Cubic LuNiCd3 from first principles

The starting structure is that of GdRuGa3 (Pm-3m), with Ru replaced by Ni, Ga replaced by Cd, and Gd replaced by Lu.

Method
VASP relaxed the atoms and the lattice in PBE, with PBE PAW potentials (Ni_pv, Cd, Lu_3), a 520 eV cutoff, Gaussian smearing of 0.1 eV and 4×4×4 k-points along the computed cell's own vectors. The spins are collinear and spin–orbit coupling is left out, so no moment has an orbital part. An atom's moment is the part within a sphere round it, so the atoms' moments needn't add up to the cell's.

Computing times, on virtual CPUs of a shared Intel Xeon server
Method | k-points | Work | Runs | Total CPU time
PBE (VASP) | 4×4×4 | 1 cell of 15 atoms, relaxed | 3 | 87 min
A total includes any relaxation, mostly from another method's geometry, and further runs for band edges, spin states, other properties or references, whose cells and meshes can differ.

A machine-learned potential finds that the relaxed structure, once disturbed, distorts and gains about 10 meV per atom or more. The PBE formation energy is against the pure elements, each relaxed by the same method, and has no fitted corrections. In a test on known compounds, such values lay typically 0.05 eV per atom from measured enthalpies, and over 0.18 in one case of ten. It doesn't show whether the crystal is stable against other compounds.

Structure
The crystal is cubic, Pm-3m (No. 221), with a = 6.717 Å. These and the sites are of the conventional cell, and the computed one has 15 atoms.

Element | Site | Position | Spin moment in PBE (μB)
Ni | 3d | 0, 0, 1/2 | 0.00
Cd | 1b | 1/2, 1/2, 1/2 | 0.00
Cd | 8g | 0.2189, 0.2189, 0.2189 | 0.00
Lu | 3c | 0, 1/2, 1/2 | 0.00

Results
Property | Method and value
Net spin moment of the 15-atom cell | PBE gives 0.00 μB
Formation energy | PBE gives −0.158 eV/atom
Volume | PBE gives 20.20 Å³ per atom

In PBE the state given has no atom with a moment of 0.1 μB or more, and no gap or one of under 0.1 eV. Its spins started with sizes of 1.5 μB on Ni. The crystal was first relaxed from a start with parallel spins, and one other pattern of signs was then tried at that geometry. That ended with much the same moments as the first. An order that wasn't tried may lie lower. The relaxation kept the symmetry of the atoms and their starting spins. Any distortions of under 0.02 Å were then averaged out.